Relaxed structures: MnAuZn6

In MnAuZn6, one Au atom in 4 was replaced by Ni or Pd. All runs used one cell of 32 atoms, in which the atoms and the lattice relaxed.

MnAuZn6 (P4/mmm), spin-polarized, relaxed in r2SCAN:
{"group": "P4/mmm", "cell": {"a": 3.983, "c": 7.238}, "sites": [["Au", "1b", 0, 0, 0.5], ["Mn", "1a", 0, 0, 0], ["Zn", "1c", 0.5, 0.5, 0], ["Zn", "1d", 0.5, 0.5, 0.5], ["Zn", "4i", 0, 0.5, 0.2437]]}

Ni substituting for Au in MnAuZn6 (P4/mmm), 1 in 4, spin-polarized, relaxed in r2SCAN:
{"group": "I4/mmm", "cell": {"a": 7.895, "c": 14.46}, "sites": [["Au", "2b", 0, 0, 0.5], ["Au", "4c", 0, 0.5, 0], ["Mn", "4d", 0, 0.5, 0.25], ["Mn", "4e", 0, 0, 0.2516], ["Ni", "2a", 0, 0, 0], ["Zn", "8f", 0.25, 0.25, 0.25], ["Zn", "8h", 0.2412, 0.2412, 0], ["Zn", "16n", 0, 0.2413, 0.1249], ["Zn", "16n", 0, 0.2509, 0.373]]}

Ni substituting for Au in MnAuZn6 (P4/mmm), 1 in 4, spin-polarized, relaxed in PBEsol:
{"group": "I4/mmm", "cell": {"a": 7.755, "c": 14.512}, "sites": [["Au", "2b", 0, 0, 0.5], ["Au", "4c", 0, 0.5, 0], ["Mn", "4d", 0, 0.5, 0.25], ["Mn", "4e", 0, 0, 0.2515], ["Ni", "2a", 0, 0, 0], ["Zn", "8f", 0.25, 0.25, 0.25], ["Zn", "8h", 0.2408, 0.2408, 0], ["Zn", "16n", 0, 0.2421, 0.1272], ["Zn", "16n", 0, 0.2509, 0.3709]]}

Pd substituting for Au in MnAuZn6 (P4/mmm), 1 in 4, spin-polarized, relaxed in r2SCAN:
{"group": "I4/mmm", "cell": {"a": 7.92, "c": 14.519}, "sites": [["Au", "2b", 0, 0, 0.5], ["Au", "4c", 0, 0.5, 0], ["Mn", "4d", 0, 0.5, 0.25], ["Mn", "4e", 0, 0, 0.2498], ["Pd", "2a", 0, 0, 0], ["Zn", "8f", 0.25, 0.25, 0.25], ["Zn", "8h", 0.2458, 0.2458, 0], ["Zn", "16n", 0, 0.2467, 0.127], ["Zn", "16n", 0, 0.2501, 0.3721]]}

Pd substituting for Au in MnAuZn6 (P4/mmm), 1 in 4, spin-polarized, relaxed in PBEsol:
{"group": "I4/mmm", "cell": {"a": 7.781, "c": 14.567}, "sites": [["Au", "2b", 0, 0, 0.5], ["Au", "4c", 0, 0.5, 0], ["Mn", "4d", 0, 0.5, 0.25], ["Mn", "4e", 0, 0, 0.2499], ["Pd", "2a", 0, 0, 0], ["Zn", "8f", 0.25, 0.25, 0.25], ["Zn", "8h", 0.2459, 0.2459, 0], ["Zn", "16n", 0, 0.247, 0.1291], ["Zn", "16n", 0, 0.2501, 0.37]]}
